Relaxed structures: Ta5SbAs3

Biaxial strain was applied to Ta5SbAs3 in the (001) plane. Positive strain is tensile. Indices refer to the conventional cell of the ordered crystal (Cm). The atoms and the rest of the lattice relaxed, so that the only stress is the imposed one.

Ta5SbAs3 (Cm), -1% biaxial strain in the (001) plane, relaxed in PBEsol:
{"group": "Cm", "cell": {"a": 13.826, "b": 3.371, "c": 9.723, "beta": 133.38}, "sites": [["As", "2a", 0.2204, 0.5, 0.7704], ["As", "2a", 0.2772, 0, 0.2215], ["As", "2a", 0.4503, 0.5, 0.6548], ["Sb", "2a", 0.0466, 0, 0.3604], ["Ta", "2a", 0.0009, 0, 0.0009], ["Ta", "2a", 0.1287, 0.5, 0.9298], ["Ta", "2a", 0.1971, 0.5, 0.3274], ["Ta", "2a", 0.3148, 0, 0.68], ["Ta", "2a", 0.364, 0, 0.0547]]}

Ta5SbAs3 (Cm), +1% biaxial strain in the (001) plane, relaxed in PBEsol:
{"group": "Cm", "cell": {"a": 13.951, "b": 3.439, "c": 9.715, "beta": 133.5}, "sites": [["As", "2a", 0.052, 0, 0.7587], ["As", "2a", 0.2254, 0.5, 0.6701], ["As", "2a", 0.2767, 0, 0.3262], ["Sb", "2a", 0.451, 0.5, 0.2627], ["Ta", "2a", 0.136, 0.5, 0.3285], ["Ta", "2a", 0.1831, 0.5, 0.0492], ["Ta", "2a", 0.3049, 0, 0.9341], ["Ta", "2a", 0.3719, 0, 0.6714], ["Ta", "2a", 0.499, 0.5, 0.9991]]}

Ta5SbAs3 (Cm), +2% biaxial strain in the (001) plane, relaxed in PBEsol:
{"group": "Cm", "cell": {"a": 13.857, "b": 3.473, "c": 9.717, "beta": 132.92}, "sites": [["As", "2a", 0.053, 0, 0.7609], ["As", "2a", 0.2269, 0.5, 0.6718], ["As", "2a", 0.2752, 0, 0.3243], ["Sb", "2a", 0.4499, 0.5, 0.2604], ["Ta", "2a", 0.1363, 0.5, 0.3299], ["Ta", "2a", 0.182, 0.5, 0.0486], ["Ta", "2a", 0.3059, 0, 0.9345], ["Ta", "2a", 0.3719, 0, 0.6705], ["Ta", "2a", 0.499, 0.5, 0.9991]]}

Ta5SbAs3 (Cm), +2% biaxial strain in the (001) plane, other dimensions held, relaxed in PBEsol:
{"group": "Cm", "cell": {"a": 14.046, "b": 3.473, "c": 9.811, "beta": 133.49}, "sites": [["As", "2a", 0.0533, 0, 0.7639], ["As", "2a", 0.2269, 0.5, 0.6704], ["As", "2a", 0.2753, 0, 0.3258], ["Sb", "2a", 0.4495, 0.5, 0.2571], ["Ta", "2a", 0.136, 0.5, 0.3286], ["Ta", "2a", 0.1831, 0.5, 0.051], ["Ta", "2a", 0.3047, 0, 0.932], ["Ta", "2a", 0.3722, 0, 0.6719], ["Ta", "2a", 0.499, 0.5, 0.9992]]}
